Crystal record: Bi2CdS4 (I-42d)

Bi2CdS4 was built from La2CdSe4 (I-42d) by replacing Se by S, then replacing La by Bi.

Method
PBE: plane-wave DFT (VASP), gave the structure
HSE06@PBE: hybrid DFT (GPAW), at the PBE geometry
PET-OMAD-S: machine-learned potential, relaxed for itself

Computing times, on virtual CPUs of a shared server
Method | k-points | One run
PBE (VASP) | 4×4×4 | not given
HSE06@PBE (GPAW) | 2×2×2 | 2.7 min on 4 CPUs
HSE03 (VASP) | 2×2×2 | not given
PET-OMAD-S | n/a | under 1 s on 1 CPU
One run is the wall time to compute the 14-atom cell from scratch, at fixed geometry with those k-points, plus any analysis of its bands, orbitals and charges, which differs between methods.

The HSE06@PBE k-mesh misses a band edge, which was reached by a step of 0.27 eV along the PBE bands. Spin-orbit coupling is left out of the properties listed below, though the crystal holds Bi. The formation energy's elemental references include the S8 molecule.

Structure
The crystal is tetragonal (I-42d). Its primitive cell in POSCAR format:
Bi2CdS4
1.0
-4.7874 4.7874 4.1332
4.7874 -4.7874 4.1332
4.7874 4.7874 -4.1332
S Cd Bi
8 2 4
Direct
0.1147 0.8192 0.2064
0.6582 0.8628 0.2936
0.1808 0.3872 0.2954
0.6128 0.9082 0.7936
0.5692 0.3647 0.7064
0.1372 0.4308 0.7954
0.6353 0.3418 0.2046
0.0918 0.8853 0.7046
0.25 0.75 0.5
0.5 0.5 0
0.375 0.9078 0.0328
0.6578 0.625 0.5328
0.875 0.3422 0.9672
0.0922 0.125 0.4672

Properties
Property | Method and value
Band gap (eV) | PBE gives 1.05, HSE06@PBE gives 1.51
Formation energy (eV/atom) | PBE gives −0.378, PET-OMAD-S gives −0.410
Volume per atom (Å³) | PBE gives 27.07, PET-OMAD-S gives 25.74
Bulk modulus (GPa) | PET-OMAD-S gives 50

In PBE the gap is indirect; the valence edge is mainly S p; the conduction edge is mainly Bi p.

Stability
At 0 K, PET-OMAD-S finds no imaginary vibration at the zone centre.